Relaxed structures: In2SnS

In In2SnS, one Sn atom in 8 was replaced by Ge, As or Sb. All runs used one cell of 32 atoms, in which the atoms and the lattice relaxed.

Ge substituting for Sn in In2SnS (I-42d), 1 in 8, relaxed in r2SCAN:
{"group": "I-4", "cell": {"a": 8.78, "c": 25.441}, "sites": [["Ge", "2b", 0, 0, 0.5], ["In", "8g", 0.0035, 0.2466, 0.4408], ["In", "8g", 0.0076, 0.7599, 0.6879], ["In", "8g", 0.0105, 0.2594, 0.9375], ["In", "8g", 0.0105, 0.7554, 0.1858], ["S", "4e", 0, 0, 0.248], ["S", "4f", 0, 0.5, 0.0001], ["S", "8g", 0.2452, 0.2459, 0.3766], ["Sn", "2a", 0, 0, 0], ["Sn", "2c", 0, 0.5, 0.25], ["Sn", "2d", 0, 0.5, 0.75], ["Sn", "8g", 0.249, 0.2502, 0.6242]]}

Ge substituting for Sn in In2SnS (I-42d), 1 in 8, relaxed in PBEsol:
{"group": "I-4", "cell": {"a": 8.752, "c": 25.197}, "sites": [["Ge", "2b", 0, 0, 0.5], ["In", "8g", 0.0046, 0.2477, 0.4408], ["In", "8g", 0.0088, 0.7611, 0.688], ["In", "8g", 0.0115, 0.2606, 0.9375], ["In", "8g", 0.0117, 0.7565, 0.1858], ["S", "4e", 0, 0, 0.248], ["S", "4f", 0, 0.5, 0.0003], ["S", "8g", 0.2451, 0.2459, 0.3766], ["Sn", "2a", 0, 0, 0], ["Sn", "2c", 0, 0.5, 0.25], ["Sn", "2d", 0, 0.5, 0.75], ["Sn", "8g", 0.249, 0.2503, 0.6243]]}

As substituting for Sn in In2SnS (I-42d), 1 in 8, relaxed in r2SCAN:
{"group": "I-4", "cell": {"a": 8.808, "c": 25.46}, "sites": [["As", "2b", 0, 0, 0.5], ["In", "8g", 0.0012, 0.7481, 0.4401], ["In", "8g", 0.0102, 0.7545, 0.1856], ["In", "8g", 0.0116, 0.258, 0.9373], ["In", "8g", 0.0121, 0.7613, 0.6886], ["S", "4e", 0, 0, 0.2479], ["S", "4f", 0, 0.5, 0.5009], ["S", "8g", 0.242, 0.2463, 0.3779], ["Sn", "2a", 0, 0, 0], ["Sn", "2c", 0, 0.5, 0.25], ["Sn", "2d", 0, 0.5, 0.75], ["Sn", "8g", 0.2451, 0.2536, 0.6254]]}

As substituting for Sn in In2SnS (I-42d), 1 in 8, relaxed in PBEsol:
{"group": "I-4", "cell": {"a": 8.772, "c": 25.212}, "sites": [["As", "2b", 0, 0, 0.5], ["In", "8g", 0.0021, 0.7478, 0.4398], ["In", "8g", 0.0118, 0.7549, 0.1853], ["In", "8g", 0.0127, 0.2593, 0.9374], ["In", "8g", 0.0143, 0.7628, 0.6889], ["S", "4e", 0, 0, 0.2472], ["S", "4f", 0, 0.5, 0.5006], ["S", "8g", 0.2414, 0.2461, 0.378], ["Sn", "2a", 0, 0, 0], ["Sn", "2c", 0, 0.5, 0.25], ["Sn", "2d", 0, 0.5, 0.75], ["Sn", "8g", 0.2444, 0.255, 0.6259]]}

Sb substituting for Sn in In2SnS (I-42d), 1 in 8, relaxed in r2SCAN:
{"group": "I-4", "cell": {"a": 8.838, "c": 25.616}, "sites": [["In", "8g", 0.0013, 0.2636, 0.436], ["In", "8g", 0.0084, 0.757, 0.1872], ["In", "8g", 0.0102, 0.2572, 0.9375], ["In", "8g", 0.013, 0.7599, 0.6884], ["S", "4e", 0, 0, 0.2492], ["S", "4f", 0, 0.5, 0.5005], ["S", "8g", 0.2462, 0.2499, 0.3764], ["Sb", "2b", 0, 0, 0.5], ["Sn", "2a", 0, 0, 0], ["Sn", "2c", 0, 0.5, 0.25], ["Sn", "2d", 0, 0.5, 0.75], ["Sn", "8g", 0.2444, 0.7458, 0.8735]]}

Sb substituting for Sn in In2SnS (I-42d), 1 in 8, relaxed in PBEsol:
{"group": "I-4", "cell": {"a": 8.804, "c": 25.353}, "sites": [["In", "8g", 0.0007, 0.2641, 0.4359], ["In", "8g", 0.0101, 0.7575, 0.187], ["In", "8g", 0.0112, 0.2585, 0.9375], ["In", "8g", 0.015, 0.7613, 0.6886], ["S", "4e", 0, 0, 0.2488], ["S", "4f", 0, 0.5, 0.5004], ["S", "8g", 0.2458, 0.2498, 0.3765], ["Sb", "2b", 0, 0, 0.5], ["Sn", "2a", 0, 0, 0], ["Sn", "2c", 0, 0.5, 0.25], ["Sn", "2d", 0, 0.5, 0.75], ["Sn", "8g", 0.2434, 0.7454, 0.873]]}
